Computed properties of K4Ag2NbVS8 (F222)

This crystal was modelled from Cs2AgTaS4 (Fddd) by replacing Cs by K, then replacing Ta by V, then replacing 50% of the V by Nb in an ordered pattern.

Structure relaxed by r2SCAN in the program VASP. Relaxed separately: PBE (VASP) and the machine-learned potential SevenNet-l3i5.

Computing times, on virtual CPUs of a shared server
Method | k-points | One run
r2SCAN (VASP) | 5×5×5 | not given
r2SCAN (GPAW) | 5×5×5 | 53 min on 8 CPUs
PBE (VASP) | 5×5×5 | not given
MS2 (VASP) | 5×5×5 | not given
SevenNet-l3i5 | n/a | under 1 s on 1 CPU
One run is the wall time to compute the 16-atom cell from scratch, at fixed geometry with those k-points, plus any analysis of its bands, orbitals and charges, which differs between methods.

The formation energy's elemental references include the S8 molecule. In r2SCAN, the valence edge lies off the points of symmetry and was only roughly located, which at times puts the hole mass 10% or more off.

{"space_group": "F222 (No. 22)", "abc_angstrom": [5.858, 13.151, 22.493], "angles": [90, 90, 90], "sites": [["S", "16k", 0.2841, 0.1041, 0.0593], ["S", "16k", 0.0479, 0.1508, 0.8064], ["Ag", "4a", 0, 0, 0], ["Ag", "4c", 0.25, 0.25, 0.25], ["K", "8g", 0, 0, 0.3175], ["K", "8h", 0.25, 0.25, 0.5703], ["Nb", "4b", 0, 0, 0.5], ["V", "4d", 0.25, 0.25, 0.75]]}

K has 8 S at 3.29 to 3.78 Å.

At 0 K, SevenNet-l3i5 finds it unstable, with imaginary vibration at the zone centre (down to 25i cm⁻¹).

Band gap (eV): r2SCAN gives 1.65, PBE gives 1.41
Formation energy (eV/atom): r2SCAN gives −1.158, PBE gives −0.990, SevenNet-l3i5 gives −0.995
Volume per atom (Å³): r2SCAN gives 27.08, PBE gives 28.15, SevenNet-l3i5 gives 28.15
Harmonic-mean electron mass (m_e): r2SCAN gives 4.136, PBE gives 3.737
Harmonic-mean hole mass (m_e): r2SCAN gives 1.50, PBE gives 1.57

In r2SCAN the gap is indirect; the valence edge is mainly S p and Ag d; the conduction edge is mainly V d.